Relaxed structures: KNaTiF6

One point defect at a time was put into KNaTiF6: F vacancy; Xe interstitial; O interstitial. The perfect cell has 27 atoms. Its lattice was held, and the atoms relaxed.

KNaTiF6 (P312), relaxed in r2SCAN (our DFT code):
{"group": "P312", "cell": {"a": 5.631, "c": 5.374}, "sites": [["F", "6l", 0.3999, 0.0522, 0.6981], ["K", "1a", 0, 0, 0], ["Na", "1d", "1/3", "2/3", 0.5], ["Ti", "1f", "2/3", "1/3", 0.5]]}

KNaTiF6 (P312), relaxed in PBEsol (our DFT code):
{"group": "P312", "cell": {"a": 5.654, "c": 5.396}, "sites": [["F", "6l", 0.4003, 0.0543, 0.6974], ["K", "1a", 0, 0, 0], ["Na", "1d", "1/3", "2/3", 0.5], ["Ti", "1f", "2/3", "1/3", 0.5]]}

KNaTiF6 (P312), relaxed in vdW-DF3-opt1 (Quantum ESPRESSO):
{"group": "P312", "cell": {"a": 5.633, "c": 5.219}, "sites": [["F", "6l", 0.4, 0.0517, 0.7041], ["K", "1a", 0, 0, 0], ["Na", "1d", "1/3", "2/3", 0.5], ["Ti", "1f", "2/3", "1/3", 0.5]]}

KNaTiF6 (P312), relaxed in r2SCAN+D3(BJ)-ATM (our DFT code):
{"group": "P312", "cell": {"a": 5.616, "c": 5.308}, "sites": [["F", "6l", 0.3998, 0.0514, 0.7005], ["K", "1a", 0, 0, 0], ["Na", "1d", "1/3", "2/3", 0.5], ["Ti", "1f", "2/3", "1/3", 0.5]]}

A neutral F vacancy in KNaTiF6 (P312), 27-atom cell, spin-polarized, relaxed in r2SCAN (our DFT code):
26
Lattice="2.8154 -4.8765 -5.3744 -5.6309 0 -5.3744 2.8154 4.8765 -5.3744" pbc="T T T"
F -0.809 -1.941 -12.316
F -1.285 1.73 -12.332
K -0.148 0.029 -10.745
F -1.561 -2.938 -9.33
F 1.045 -1.781 -9.306
F 1.307 1.586 -9.19
F 3.62 0.251 -9.082
F -2.018 2.925 -9.088
F -2.024 0.236 -9.03
Ti 0.062 -2.999 -8.278
Na 0.021 3.061 -8.188
Na -2.86 -1.632 -8.077
Ti 2.819 1.604 -8.052
Na 2.9 -1.619 -8.035
Ti -2.806 1.606 -7.991
F 1.569 -3.119 -7.067
F 2.098 0.234 -6.979
F 1.929 2.913 -7.03
F -0.95 -2.219 -6.918
F -3.436 0.225 -6.888
F -1.231 1.729 -6.933
K 2.834 -4.797 -5.415
K -0.047 -0.05 -5.356
F 0.792 -1.931 -3.74
F 1.27 1.587 -3.668
F -2.377 0.171 -3.57

A neutral F vacancy in KNaTiF6 (P312), 27-atom cell, spin-polarized, relaxed in PBEsol (our DFT code):
26
Lattice="2.8272 -4.8968 -5.3964 -5.6543 0 -5.3964 2.8272 4.8968 -5.3964" pbc="T T T"
F -1.266 1.682 -12.458
F -0.813 -1.933 -12.351
K -2.806 -4.843 -10.823
K -0.216 0.047 -10.772
F -1.537 -2.946 -9.331
F 0.997 -1.799 -9.338
F 1.304 1.602 -9.265
F 3.605 0.251 -9.216
F -2.017 2.926 -9.091
F -2.041 0.234 -9.038
Ti 0.059 -2.991 -8.288
Ti 2.842 1.606 -8.151
Na 0.022 3.021 -8.166
Na -2.893 -1.622 -8.095
Na 2.937 -1.61 -8.103
Ti -2.821 1.615 -7.992
F 1.558 -3.105 -7.114
F 2.111 0.227 -7.069
F 1.986 2.911 -7.085
F -0.923 -2.191 -6.946
F -3.49 0.238 -6.9
F -1.25 1.702 -6.912
K 0.092 -0.021 -5.406
F 0.812 -1.935 -3.806
F 1.283 1.604 -3.677
F -2.473 0.171 -3.434

A neutral F vacancy in KNaTiF6 (P312), 27-atom cell, spin-polarized, relaxed in r2SCAN+D3(BJ)-ATM (our DFT code):
26
Lattice="2.8082 -4.864 -5.3084 -5.6164 0 -5.3084 2.8082 4.864 -5.3084" pbc="T T T"
F -0.807 -1.942 -12.157
F -1.293 1.755 -12.146
K -0.113 0.037 -10.639
F -1.568 -2.948 -9.225
F 1.049 -1.772 -9.199
F 1.305 1.579 -9.081
F 3.622 0.254 -8.957
F -2.017 2.921 -8.999
F -2.002 0.233 -8.937
Ti 0.06 -2.993 -8.18
Na 0.018 3.065 -8.107
Na -2.853 -1.628 -7.989
Na 2.893 -1.617 -7.929
Ti -2.793 1.598 -7.9
Ti 2.806 1.604 -7.935
F 1.562 -3.107 -6.963
F 2.093 0.23 -6.866
F 1.9 2.908 -6.922
F -0.965 -2.237 -6.815
F -3.406 0.217 -6.79
F -1.219 1.739 -6.845
K 2.825 -4.793 -5.359
K -0.076 -0.054 -5.292
F 0.781 -1.92 -3.692
F -2.351 0.174 -3.558
F 1.263 1.57 -3.631

A neutral Xe interstitial in KNaTiF6 (P312), 27-atom cell, relaxed in r2SCAN (our DFT code):
{"group": "R32", "cell": {"a": 9.753, "c": 16.123}, "sites": [["F", "18f", 0.0344, 0.201, 0.4197], ["F", "18f", 0.0656, 0.4886, 0.425], ["F", "18f", 0.0823, 0.5474, 0.8046], ["K", "9d", 0, 0.6418, 0], ["Na", "3b", 0, 0, 0.5], ["Na", "6c", 0, 0, 0.1987], ["Ti", "9e", 0, 0.3207, 0.5], ["Xe", "3a", 0, 0, 0]]}

A neutral Xe interstitial in KNaTiF6 (P312), 27-atom cell, relaxed in PBEsol (our DFT code):
{"group": "R32", "cell": {"a": 9.794, "c": 16.189}, "sites": [["F", "18f", 0.0433, 0.2072, 0.4213], ["F", "18f", 0.0699, 0.4917, 0.4265], ["F", "18f", 0.0822, 0.543, 0.7989], ["K", "9d", 0, 0.6454, 0], ["Na", "3b", 0, 0, 0.5], ["Na", "6c", 0, 0, 0.1955], ["Ti", "9e", 0, 0.3218, 0.5], ["Xe", "3a", 0, 0, 0]]}

A neutral Xe interstitial in KNaTiF6 (P312), 27-atom cell, relaxed in r2SCAN+D3(BJ)-ATM (our DFT code):
{"group": "R32", "cell": {"a": 9.728, "c": 15.925}, "sites": [["F", "18f", 0.0305, 0.1984, 0.4181], ["F", "18f", 0.0633, 0.4871, 0.4238], ["F", "18f", 0.0818, 0.5493, 0.8069], ["K", "9d", 0, 0.6411, 0], ["Na", "3b", 0, 0, 0.5], ["Na", "6c", 0, 0, 0.2015], ["Ti", "9e", 0, 0.3201, 0.5], ["Xe", "3a", 0, 0, 0]]}

A neutral O interstitial in KNaTiF6 (P312), 27-atom cell, relaxed in r2SCAN (our DFT code):
28
Lattice="2.8154 -4.8765 -5.3744 -5.6309 0 -5.3744 2.8154 4.8765 -5.3744" pbc="T T T"
O -1.221 1.384 -12.548
F 2.12 0.259 -12.355
F -0.913 -2.056 -12.282
F -1.123 2.328 -11.449
K 0.051 -0.134 -10.718
F 1.235 1.806 -9.321
F -1.487 -3.199 -9.171
F 0.92 -2.047 -9.173
F 3.548 0.246 -9.174
F -2.089 0.304 -9.151
F -2.074 3.029 -9.002
Ti 2.723 1.621 -8.218
Ti 0.029 -3.278 -8.071
Na -2.798 -1.653 -8.133
Na -0.032 3.24 -8.055
Na 2.821 -1.628 -8.04
Ti -2.84 1.617 -8.043
F 1.854 0.262 -7.249
F -0.793 -1.925 -7.076
F 1.554 -3.197 -6.982
F -3.501 0.195 -7.024
F -1.289 1.701 -6.985
F 2.029 2.876 -7.039
K -5.572 -0.029 -5.411
K -0.046 0.01 -5.397
F 0.81 -1.922 -3.807
F -2.088 0.193 -3.727
F 1.262 1.685 -3.749

A neutral O interstitial in KNaTiF6 (P312), 27-atom cell, relaxed in PBEsol (our DFT code):
28
Lattice="2.8272 -4.8968 -5.3964 -5.6543 0 -5.3964 2.8272 4.8968 -5.3964" pbc="T T T"
O -1.231 1.422 -12.584
F 2.127 0.263 -12.421
F -0.904 -2.068 -12.343
F -1.149 2.331 -11.459
K 0.045 -0.133 -10.782
F 1.245 1.769 -9.336
F -1.49 -3.22 -9.209
F 0.904 -2.041 -9.202
F -2.098 0.308 -9.19
F 3.609 0.266 -9.167
F -2.093 3.033 -9.046
Na -2.814 -1.658 -8.187
Ti 2.741 1.629 -8.233
Ti 0.027 -3.29 -8.109
Na 2.834 -1.636 -8.072
Ti -2.852 1.619 -8.084
Na -0.031 3.251 -8.108
F 1.884 0.27 -7.252
F -0.795 -1.944 -7.107
F -3.522 0.204 -7.062
F 2.048 2.893 -7.066
F 1.553 -3.221 -7.021
F -1.299 1.697 -7.028
K -5.592 -0.021 -5.434
K -0.048 0.008 -5.429
F 0.784 -1.933 -3.83
F -2.094 0.212 -3.752
F 1.273 1.682 -3.766

A neutral O interstitial in KNaTiF6 (P312), 27-atom cell, relaxed in vdW-DF3-opt1 (Quantum ESPRESSO):
28
Lattice="2.8163 -4.878 -5.2194 -5.6326 0 -5.2194 2.8163 4.878 -5.2194" pbc="T T T"
O -1.227 1.335 -12.209
F 2.127 0.267 -11.951
F -0.93 -2.074 -11.865
F -1.086 2.308 -11.117
K 0.056 -0.137 -10.392
F 1.236 1.844 -9.116
F 0.945 -2.073 -8.951
F 3.531 0.239 -8.959
F -1.481 -3.206 -8.936
F -2.097 0.316 -8.922
F -2.09 3.052 -8.733
Ti 2.717 1.628 -8.005
Na -2.793 -1.657 -7.916
Ti 0.037 -3.28 -7.835
Na 2.822 -1.617 -7.788
Ti -2.849 1.618 -7.796
Na -0.037 3.239 -7.803
F 1.816 0.271 -7.055
F -0.783 -1.907 -6.864
F -3.497 0.182 -6.788
F 2.038 2.871 -6.803
F 1.557 -3.187 -6.736
F -1.292 1.701 -6.746
K -5.579 -0.025 -5.253
K -0.046 0.017 -5.233
F 0.821 -1.912 -3.73
F 1.257 1.696 -3.661
F -2.087 0.178 -3.633

A neutral O interstitial in KNaTiF6 (P312), 27-atom cell, relaxed in r2SCAN+D3(BJ)-ATM (our DFT code):
28
Lattice="2.8082 -4.864 -5.3084 -5.6164 0 -5.3084 2.8082 4.864 -5.3084" pbc="T T T"
O -1.224 1.353 -12.401
F 2.117 0.262 -12.18
F -0.92 -2.055 -12.106
F -1.102 2.314 -11.319
K 0.056 -0.135 -10.572
F 1.23 1.836 -9.239
F -1.482 -3.191 -9.068
F 0.935 -2.058 -9.082
F 3.518 0.237 -9.094
F -2.087 0.304 -9.049
F -2.069 3.03 -8.885
Ti 2.711 1.619 -8.134
Ti 0.034 -3.27 -7.97
Na -2.787 -1.653 -8.032
Na 2.815 -1.618 -7.935
Ti -2.836 1.613 -7.936
Na -0.033 3.231 -7.939
F 1.82 0.263 -7.182
F -0.785 -1.908 -6.988
F 1.555 -3.181 -6.877
F -3.49 0.187 -6.921
F -1.285 1.698 -6.88
F 2.025 2.865 -6.942
K -5.561 -0.03 -5.342
K -0.044 0.013 -5.324
F 0.822 -1.912 -3.772
F -2.081 0.18 -3.682
F 1.255 1.688 -3.709
